Trigonal GeP2O6F2 from first principles

This crystal was built from TiP2O6F2 (P-3) by replacing Ti by Ge.

VASP relaxed the cell in r2SCAN+D3(BJ), with PBE PAW potentials (O, F, P, Ge_d), a 520 eV cutoff, Gaussian smearing of 0.1 eV. That geometry also served for the hybrid HSE06+D3(BJ) (VASP) and r2SCAN (VASP). A copy was also relaxed with rev-vdW-DF2 (VASP).

Computing times, on virtual CPUs of a shared AMD EPYC server
Method | k-points | One run
r2SCAN+D3(BJ) (VASP) | 7×7×5 | not given
r2SCAN+D3(BJ) (GPAW) | 7×7×5 | 6.6 min on 8 CPUs
rev-vdW-DF2 (VASP) | 7×7×5 | not given
r2SCAN (VASP) | 7×7×5 | not given
mBEEF (VASP) | 7×7×5 | not given
HSE06+D3(BJ) (VASP) | 4×4×3 | not given
HSE06+BSE (VASP) | 6×6×4 | not given
One run is the wall time to compute the 11-atom cell from scratch, at fixed geometry with those k-points, plus any analysis of its bands, orbitals and charges, which differs between methods. The time of a method with +BSE in its name includes its semilocal bands and screening, but not the run whose gap it borrows.

The formation energy's elemental references include orthorhombic P.

The crystal is trigonal (P-3). Its primitive cell in POSCAR format:
GeP2O6F2
1.0
4.8027 0 0
-2.4014 4.1593 0
0 0 6.4989
O F P Ge
6 2 2 1
Direct
0.0598 0.3398 0.1684
0.9402 0.6602 0.8316
0.6602 0.72 0.1684
0.3398 0.28 0.8316
0.28 0.9402 0.1684
0.72 0.0598 0.8316
0.3333 0.6667 0.4656
0.6667 0.3333 0.5344
0.3333 0.6667 0.2286
0.6667 0.3333 0.7714
0 0 0

Ge has 6 O at 1.86 Å; P has 1 F at 1.54 and 3 O at 1.51 Å.

Property | r2SCAN+D3(BJ) | HSE06+D3(BJ) | rev-vdW-DF2 | r2SCAN
Band gap (eV) | 6.00 | 7.32 | 4.87 | 6.00
Formation energy (eV/atom) | −2.410 | n/a | −2.261 | n/a
Volume per atom (Å³) | 11.80 | n/a | 12.17 | n/a
Harmonic-mean electron mass (m_e) | 0.763 | n/a | 0.771 | 0.763
Harmonic-mean hole mass (m_e) | n/a | n/a | n/a | 3.02

In r2SCAN+D3(BJ) the gap is indirect; the valence edge is mainly O p; the conduction edge is mainly Ge s and O s. Excitons were added by the Bethe-Salpeter equation (HSE06+BSE, in VASP), on PBEsol bands moved rigidly to the gap of HSE06+D3(BJ). In tests, such excitons' binding energies lay up to 35% above those of published calculations. The ions are held still. In a polar crystal their screening weakens the real binding, at times severalfold if it is well under 1 eV. The equation's k-mesh and limited bands can put its refractive index 5% off, or 10% near the absorption edge. HSE06's gap is often 1 to 3 eV too narrow in a wide-gap crystal, and about 1 eV in a thin film, which puts the excitons too low by as much, and an index up to 15% too high. In HSE06+BSE, the lowest direct exciton's binding energy is 1.61 eV, the lowest bright exciton's energy is 6.19 eV and the mean refractive index at 589 nm is 1.65. The binding energy counts from the smallest direct gap, and that exciton is dark or weak.